Relaxed structures: MgTi2O5

Biaxial strain was applied to MgTi2O5 in the (001) plane. Positive strain is tensile. The atoms and the rest of the lattice relaxed, so that the only stress is the imposed one.

MgTi2O5 (Cmcm), +0.5% biaxial strain in the (001) plane, relaxed in PBE (VASP):
{"group": "Cmcm", "cell": {"a": 3.774, "b": 9.863, "c": 10.077}, "sites": [["Mg", "4c", 0, 0.1964, 0.25], ["O", "4c", 0, 0.2164, 0.75], ["O", "8f", 0, 0.0459, 0.1132], ["O", "8f", 0, 0.3138, 0.0624], ["Ti", "8f", 0, 0.1324, 0.5671]]}

MgTi2O5 (Cmcm), +1.5% biaxial strain in the (001) plane, relaxed in PBE (VASP):
{"group": "Cmcm", "cell": {"a": 3.811, "b": 9.961, "c": 10.005}, "sites": [["Mg", "4c", 0, 0.1972, 0.75], ["O", "4c", 0, 0.2163, 0.25], ["O", "8f", 0, 0.0452, 0.6137], ["O", "8f", 0, 0.3139, 0.5621], ["Ti", "8f", 0, 0.1321, 0.0666]]}

MgTi2O5 (Cmcm), +1.5% biaxial strain in the (001) plane, other dimensions held, relaxed in PBE (VASP):
{"group": "Cmcm", "cell": {"a": 3.811, "b": 9.961, "c": 10.116}, "sites": [["Mg", "4c", 0, 0.1965, 0.75], ["O", "4c", 0, 0.2154, 0.25], ["O", "8f", 0, 0.0453, 0.6128], ["O", "8f", 0, 0.3135, 0.5623], ["Ti", "8f", 0, 0.1322, 0.067]]}
